Relaxed structures: ZrOS

In ZrOS, every Zr atom was replaced by Ti, Sn or Hf. Each began in the structure of ZrOS, and the atoms and the lattice relaxed within its symmetry.

ZrOS (P-4m2), unstable to distortion according to a learned potential, relaxed in PBE+D3(BJ) (VASP):
{"group": "P-4m2", "cell": {"a": 3.715, "c": 8.331}, "sites": [["O", "2g", 0, 0.5, 0.5941], ["S", "2g", 0, 0.5, 0.1814], ["Zr", "1a", 0, 0, 0], ["Zr", "1c", 0.5, 0.5, 0.5]]}

TiOS (P-4m2), unstable to distortion according to a learned potential, relaxed in PBE+D3(BJ) (VASP):
{"group": "P-4m2", "cell": {"a": 3.363, "c": 9.223}, "sites": [["O", "2g", 0, 0.5, 0.5864], ["S", "2g", 0, 0.5, 0.1624], ["Ti", "1a", 0, 0, 0], ["Ti", "1c", 0.5, 0.5, 0.5]]}

SnOS (P-4m2), relaxed in PBE+D3(BJ) (VASP):
{"group": "P-4m2", "cell": {"a": 3.642, "c": 8.488}, "sites": [["O", "2g", 0, 0.5, 0.6029], ["S", "2g", 0, 0.5, 0.1833], ["Sn", "1a", 0, 0, 0], ["Sn", "1c", 0.5, 0.5, 0.5]]}

HfOS (P-4m2), unstable to distortion according to a learned potential, relaxed in PBE+D3(BJ) (VASP):
{"group": "P-4m2", "cell": {"a": 3.653, "c": 8.633}, "sites": [["Hf", "1a", 0, 0, 0], ["Hf", "1c", 0.5, 0.5, 0.5], ["O", "2g", 0, 0.5, 0.5926], ["S", "2g", 0, 0.5, 0.1757]]}

SnOS (P-4m2), held on the lattice of ZrOS, relaxed in PBE+D3(BJ) (VASP):
{"group": "P-4m2", "cell": {"a": 3.716, "c": 8.33}, "sites": [["O", "2g", 0, 0.5, 0.6001], ["S", "2g", 0, 0.5, 0.1841], ["Sn", "1a", 0, 0, 0], ["Sn", "1c", 0.5, 0.5, 0.5]]}
